Relaxed structures: BaNiGe2

In BaNiGe2, every Ni atom was replaced by Cu or Pt. Each began in the structure of BaNiGe2, and the atoms and the lattice relaxed within its symmetry.

BaNiGe2 (R-3m), relaxed in PBEsol (Quantum ESPRESSO):
{"group": "R-3m", "cell": {"a": 4.057, "c": 18.037}, "sites": [["Ba", "3a", 0, 0, 0], ["Ge", "6c", 0, 0, 0.2068], ["Ni", "3b", 0, 0, 0.5]]}

BaNiGe2 (R-3m), relaxed in BLYP (SIESTA):
{"group": "R-3m", "cell": {"a": 4.214, "c": 18.629}, "sites": [["Ba", "3a", 0, 0, 0], ["Ge", "6c", 0, 0, 0.2082], ["Ni", "3b", 0, 0, 0.5]]}

BaCuGe2 (R-3m), relaxed in PBEsol (Quantum ESPRESSO):
{"group": "R-3m", "cell": {"a": 4.12, "c": 18.133}, "sites": [["Ba", "3a", 0, 0, 0], ["Cu", "3b", 0, 0, 0.5], ["Ge", "6c", 0, 0, 0.2102]]}

BaCuGe2 (R-3m), relaxed in BLYP (SIESTA):
{"group": "R-3m", "cell": {"a": 4.343, "c": 18.617}, "sites": [["Ba", "3a", 0, 0, 0], ["Cu", "3b", 0, 0, 0.5], ["Ge", "6c", 0, 0, 0.2112]]}

BaPtGe2 (R-3m), relaxed in PBEsol (Quantum ESPRESSO):
{"group": "R-3m", "cell": {"a": 4.255, "c": 17.589}, "sites": [["Ba", "3a", 0, 0, 0], ["Ge", "6c", 0, 0, 0.2109], ["Pt", "3b", 0, 0, 0.5]]}

BaPtGe2 (R-3m), relaxed in BLYP (SIESTA):
{"group": "R-3m", "cell": {"a": 4.43, "c": 18.268}, "sites": [["Ba", "3a", 0, 0, 0], ["Ge", "6c", 0, 0, 0.2121], ["Pt", "3b", 0, 0, 0.5]]}

BaPtGe2 (R-3m), held on the lattice of BaNiGe2, relaxed in r2SCAN (VASP):
{"group": "R-3m", "cell": {"a": 4.081, "c": 18.309}, "sites": [["Ba", "3a", 0, 0, 0], ["Ge", "6c", 0, 0, 0.2132], ["Pt", "3b", 0, 0, 0.5]]}

BaPtGe2 (R-3m), held on the lattice of BaNiGe2, relaxed in PBEsol (Quantum ESPRESSO):
{"group": "R-3m", "cell": {"a": 4.057, "c": 18.037}, "sites": [["Ba", "3a", 0, 0, 0], ["Ge", "6c", 0, 0, 0.2142], ["Pt", "3b", 0, 0, 0.5]]}

BaPtGe2 (R-3m), held on the lattice of BaNiGe2, relaxed in BLYP (SIESTA):
{"group": "R-3m", "cell": {"a": 4.214, "c": 18.63}, "sites": [["Ba", "3a", 0, 0, 0], ["Ge", "6c", 0, 0, 0.2151], ["Pt", "3b", 0, 0, 0.5]]}
